Relaxed structures: ZnO

The crystal structure of ZnO was changed from wurtzite to zinc blende or rocksalt. The composition was held, and the atoms and the lattice relaxed within each structure's symmetry.

ZnO (P63mc), relaxed in optB88-vdW (SIESTA):
{"group": "P6_3mc", "cell": {"a": 3.265, "c": 5.272}, "sites": [["O", "2b", "1/3", "2/3", 0.3795], ["Zn", "2b", "1/3", "2/3", 0.0008]]}

ZnO (Fm-3m), relaxed in RPBE (VASP):
{"group": "Fm-3m", "cell": {"a": 4.383}, "sites": [["O", "4b", 0, 0, 0.5], ["Zn", "4a", 0, 0, 0]]}
